Relaxed structures: ScGeTaO6

In ScGeTaO6, one Sc atom in 4 was replaced by Ti or Hf. All runs used one cell of 36 atoms, in which the atoms and the lattice relaxed.

ScGeTaO6 (P42nm), relaxed in r2SCAN+D3(BJ):
{"group": "P4_2nm", "cell": {"a": 4.636, "c": 9.121}, "sites": [["Ge", "2a", 0, 0, 0.8299], ["O", "4c", 0.1839, 0.8161, 0.9894], ["O", "4c", 0.1962, 0.8038, 0.6776], ["O", "4c", 0.2082, 0.7918, 0.3191], ["Sc", "2a", 0, 0, 0.4995], ["Ta", "2a", 0, 0, 0.1668]]}

Ti substituting for Sc in ScGeTaO6 (P42nm), 1 in 4, spin-polarized, relaxed in r2SCAN:
36
Lattice="-4.6317 4.6317 0 -4.6438 -4.6438 0 4.6378 0.0061 9.0964" pbc="T T T"
O -3.753 -3.753 1.54
Ta -2.322 -2.322 1.496
O -0.891 -0.891 1.54
Ta -2.316 2.316 1.526
O -5.552 -0.92 1.621
O -3.723 0.908 1.621
O -3.281 -1.363 2.896
O -5.995 1.351 2.896
O -1.354 1.354 2.901
O -3.278 3.278 2.901
Ge -4.638 -0.006 3.018
Ge 0 0 2.966
O -0.854 -0.854 4.437
O 0.854 0.854 4.437
Sc -2.322 -2.322 4.537
O -5.49 -0.858 4.471
O -3.785 0.846 4.471
Sc -2.316 2.316 4.554
Ta -4.638 -0.006 6.106
Ta 0 0 6.055
O -1.411 -3.233 6.173
O -3.233 -1.411 6.173
O 1.407 -1.407 6.171
O -1.407 1.407 6.171
Ge -2.322 -2.322 7.547
O -0.969 -0.969 7.45
O -3.663 0.969 7.518
O 0.969 0.969 7.45
O -0.969 3.663 7.518
Ge -2.316 2.316 7.566
O -1.445 -3.199 8.998
O 1.456 -1.456 9.009
O -3.199 -1.445 8.998
Ti -4.638 -0.006 9.033
O -1.456 1.456 9.009
Sc 0 0 9.095

Ti substituting for Sc in ScGeTaO6 (P42nm), 1 in 4, spin-polarized, relaxed in PBEsol:
36
Lattice="-4.6324 4.6324 0 -4.6436 -4.6436 0 4.638 0.0056 9.0882" pbc="T T T"
O -3.757 -3.757 1.507
Ta -2.322 -2.322 1.491
O -0.886 -0.886 1.507
Ta -2.316 2.316 1.525
O -5.553 -0.92 1.61
O -3.723 0.909 1.61
O -3.274 -1.369 2.897
O -6.002 1.358 2.897
O -1.357 1.357 2.902
O -3.275 3.275 2.902
Ge -4.638 -0.006 3.013
Ge 0 0 2.961
O -0.858 -0.858 4.437
O 0.858 0.858 4.437
Sc -2.322 -2.322 4.532
O -5.494 -0.862 4.473
O -3.782 0.851 4.473
Sc -2.316 2.316 4.552
Ta 0 0 6.048
Ta -4.638 -0.006 6.093
O -1.409 -3.234 6.162
O -3.234 -1.409 6.162
O 1.408 -1.408 6.16
O -1.408 1.408 6.16
O -0.965 -0.965 7.445
O 0.965 0.965 7.445
Ge -2.322 -2.322 7.541
O -3.673 0.959 7.545
O -0.959 3.673 7.545
Ge -2.316 2.316 7.563
O -1.44 -3.204 8.996
O 1.45 -1.45 9.009
O -3.204 -1.44 8.996
Ti -4.638 -0.006 9.013
O -1.45 1.45 9.009
Sc 0 0 9.086

Ti substituting for Sc in ScGeTaO6 (P42nm), 1 in 4, spin-polarized, relaxed in r2SCAN+D3(BJ):
36
Lattice="-4.6194 4.6194 0 -4.6314 -4.6314 0 4.6254 0.006 9.0815" pbc="T T T"
O -3.743 -3.743 1.538
Ta -2.316 -2.316 1.493
O -0.888 -0.888 1.538
Ta -2.31 2.31 1.523
O -5.537 -0.918 1.618
O -3.713 0.906 1.618
O -3.273 -1.359 2.893
O -5.978 1.347 2.893
O -1.349 1.349 2.898
O -3.27 3.27 2.898
Ge -4.625 -0.006 3.012
Ge 0 0 2.961
O -0.852 -0.852 4.429
O 0.852 0.852 4.429
Sc -2.316 -2.316 4.529
O -5.477 -0.857 4.463
O -3.774 0.845 4.463
Sc -2.31 2.31 4.546
Ta 0 0 6.044
Ta -4.625 -0.006 6.094
O -1.407 -3.224 6.163
O -3.224 -1.407 6.163
O 1.403 -1.403 6.161
O -1.403 1.403 6.161
O -0.967 -0.967 7.44
O 0.967 0.967 7.44
Ge -2.316 -2.316 7.535
O -3.652 0.967 7.508
O -0.967 3.652 7.508
Ge -2.31 2.31 7.554
O -1.44 -3.192 8.983
O 1.451 -1.451 8.994
O -3.192 -1.44 8.983
Ti -4.625 -0.006 9.017
O -1.451 1.451 8.994
Sc 0 0 9.079

Hf substituting for Sc in ScGeTaO6 (P42nm), 1 in 4, relaxed in r2SCAN:
36
Lattice="-4.648 4.648 0 -4.6571 -4.6571 0 4.6526 0.0046 9.1726" pbc="T T T"
Ta -2.329 -2.329 1.523
O -3.754 -3.754 1.604
O -5.573 -0.925 1.609
O -0.903 -0.903 1.604
O -3.732 0.916 1.609
Ta -2.324 2.324 1.561
O -3.292 -1.365 2.938
O -6.013 1.356 2.938
O -1.354 1.354 2.938
O -3.294 3.294 2.938
Ge -4.653 -0.005 3
Ge 0 0 3.053
O -5.513 -0.865 4.481
O -0.857 -0.857 4.498
O -3.792 0.856 4.481
O 0.857 0.857 4.498
Sc -2.329 -2.329 4.559
Sc -2.324 2.324 4.596
Ta -4.653 -0.005 6.046
Ta 0 0 6.12
O -1.408 -3.249 6.214
O -3.249 -1.408 6.214
O 1.411 -1.411 6.218
O -1.411 1.411 6.218
O -0.974 -0.974 7.518
O 0.974 0.974 7.518
Ge -2.329 -2.329 7.591
O -3.682 0.966 7.571
Ge -2.324 2.324 7.619
O -0.966 3.682 7.571
O -1.473 -3.184 9.077
O -3.184 -1.473 9.077
O 1.466 -1.466 9.096
Hf -4.653 -0.005 9.11
O -1.466 1.466 9.096
Sc 0 0 9.156

Hf substituting for Sc in ScGeTaO6 (P42nm), 1 in 4, relaxed in PBEsol:
36
Lattice="-4.6496 4.6496 0 -4.6591 -4.6591 0 4.6544 0.0048 9.1685" pbc="T T T"
Ta -2.33 -2.33 1.522
O -3.755 -3.755 1.596
O -5.576 -0.926 1.598
O -0.904 -0.904 1.596
O -3.733 0.917 1.598
Ta -2.325 2.325 1.56
O -3.288 -1.371 2.939
O -6.021 1.361 2.939
O -1.36 1.36 2.942
O -3.29 3.29 2.942
Ge -4.654 -0.005 2.998
Ge 0 0 3.055
O -5.519 -0.869 4.488
O -0.861 -0.861 4.504
O -3.79 0.86 4.488
O 0.861 0.861 4.504
Sc -2.33 -2.33 4.557
Sc -2.325 2.325 4.593
Ta -4.654 -0.005 6.045
Ta 0 0 6.117
O -1.409 -3.25 6.202
O -3.25 -1.409 6.202
O 1.411 -1.411 6.204
O -1.411 1.411 6.204
O -0.969 -0.969 7.518
O 0.969 0.969 7.518
Ge -2.33 -2.33 7.588
O -3.691 0.959 7.564
Ge -2.325 2.325 7.613
O -0.959 3.691 7.564
O -1.471 -3.188 9.079
O -3.188 -1.471 9.079
O 1.463 -1.463 9.097
Hf -4.654 -0.005 9.11
O -1.463 1.463 9.097
Sc 0 0 9.152

Hf substituting for Sc in ScGeTaO6 (P42nm), 1 in 4, relaxed in r2SCAN+D3(BJ):
36
Lattice="-4.6362 4.6362 0 -4.6448 -4.6448 0 4.6405 0.0043 9.1582" pbc="T T T"
Ta -2.322 -2.322 1.52
O -3.744 -3.744 1.602
O -5.558 -0.922 1.607
O -0.901 -0.901 1.602
O -3.723 0.914 1.607
Ta -2.318 2.318 1.558
O -3.285 -1.36 2.934
O -1.35 1.35 2.937
O -5.996 1.351 2.934
O -3.286 3.286 2.937
Ge -4.64 -0.004 2.995
Ge 0 0 3.048
O -5.5 -0.864 4.472
O -0.856 -0.856 4.491
O -3.781 0.855 4.472
O 0.856 0.856 4.491
Sc -2.322 -2.322 4.552
Sc -2.318 2.318 4.587
Ta -4.64 -0.004 6.036
Ta 0 0 6.109
O -1.404 -3.241 6.204
O -3.241 -1.404 6.204
O 1.407 -1.407 6.208
O -1.407 1.407 6.208
O -0.973 -0.973 7.509
O 0.973 0.973 7.509
Ge -2.322 -2.322 7.579
O -3.671 0.965 7.559
Ge -2.318 2.318 7.607
O -0.965 3.671 7.559
O -1.468 -3.176 9.063
O -3.176 -1.468 9.063
O 1.461 -1.461 9.081
Hf -4.64 -0.004 9.096
Sc 0 0 9.14
O -1.461 1.461 9.081
